Relaxed structures: Al2PAs

One point defect at a time was put into Al2PAs: As vacancy (site 3 of 3); H interstitial. The perfect cell has 48 atoms. Its lattice was held, and the atoms relaxed.

Al2PAs (P3m1), relaxed in PBEsol (GPAW):
{"group": "P3m1", "cell": {"a": 3.945, "c": 19.327}, "sites": [["Al", "1a", 0, 0, 0.1724], ["Al", "1a", 0, 0, 0.6676], ["Al", "1b", "1/3", "2/3", 0.0008], ["Al", "1b", "1/3", "2/3", 0.4959], ["Al", "1c", "2/3", "1/3", 0.3341], ["Al", "1c", "2/3", "1/3", 0.8292], ["As", "1a", 0, 0, 0.0452], ["As", "1a", 0, 0, 0.5404], ["As", "1b", "1/3", "2/3", 0.8737], ["P", "1b", "1/3", "2/3", 0.3731], ["P", "1c", "2/3", "1/3", 0.2113], ["P", "1c", "2/3", "1/3", 0.7064]]}

A neutral As vacancy (site 3 of 3) in Al2PAs (P3m1), 48-atom cell, spin-polarized, relaxed in PBEsol (GPAW):
{"group": "P3m1", "cell": {"a": 7.891, "c": 19.327}, "sites": [["Al", "1a", 0, 0, 0.1533], ["Al", "1a", 0, 0, 0.6679], ["Al", "1b", "1/3", "2/3", 0.3327], ["Al", "1b", "1/3", "2/3", 0.8369], ["Al", "1c", "2/3", "1/3", 0.0019], ["Al", "1c", "2/3", "1/3", 0.4931], ["Al", "3d", 0.0011, 0.5006, 0.6687], ["Al", "3d", 0.1548, 0.3095, 0.0081], ["Al", "3d", 0.1666, 0.3332, 0.4952], ["Al", "3d", 0.3288, 0.1644, 0.3302], ["Al", "3d", 0.3322, 0.1661, 0.8308], ["Al", "3d", 0.5008, 0.0016, 0.1717], ["As", "1a", 0, 0, 0.5403], ["As", "1c", "2/3", "1/3", 0.8745], ["As", "3d", 0.0012, 0.5006, 0.0452], ["As", "3d", 0.1638, 0.3275, 0.8794], ["As", "3d", 0.5003, 0.0007, 0.5403], ["P", "1b", "1/3", "2/3", 0.2102], ["P", "1b", "1/3", "2/3", 0.7111], ["P", "1c", "2/3", "1/3", 0.368], ["P", "3d", 0.1665, 0.333, 0.3719], ["P", "3d", 0.3248, 0.1624, 0.206], ["P", "3d", 0.3327, 0.1664, 0.7076]]}

A neutral H interstitial in Al2PAs (P3m1), 48-atom cell, spin-polarized, relaxed in PBEsol (GPAW):
{"group": "P3m1", "cell": {"a": 7.891, "c": 19.327}, "sites": [["Al", "1a", 0, 0, 0.3326], ["Al", "1a", 0, 0, 0.8607], ["Al", "1b", "1/3", "2/3", 0.0017], ["Al", "1b", "1/3", "2/3", 0.4912], ["Al", "1c", "2/3", "1/3", 0.1741], ["Al", "1c", "2/3", "1/3", 0.665], ["Al", "3d", 0.0003, 0.5001, 0.3326], ["Al", "3d", 0.0058, 0.5029, 0.8268], ["Al", "3d", 0.1665, 0.3329, 0.1721], ["Al", "3d", 0.1719, 0.3438, 0.6621], ["Al", "3d", 0.3346, 0.1673, 0.4932], ["Al", "3d", 0.3371, 0.1686, 0.0024], ["As", "1b", "1/3", "2/3", 0.8743], ["As", "1c", "2/3", "1/3", 0.0479], ["As", "1c", "2/3", "1/3", 0.5385], ["As", "3d", 0.1664, 0.3328, 0.0445], ["As", "3d", 0.1673, 0.3347, 0.5363], ["As", "3d", 0.3475, 0.1738, 0.8748], ["H", "1a", 0, 0, 0.7632], ["P", "1a", 0, 0, 0.21], ["P", "1a", 0, 0, 0.6867], ["P", "1b", "1/3", "2/3", 0.3697], ["P", "3d", 0.0007, 0.5004, 0.2101], ["P", "3d", 0.3335, 0.1667, 0.371], ["P", "3d", 0.5002, 0.0004, 0.7045]]}
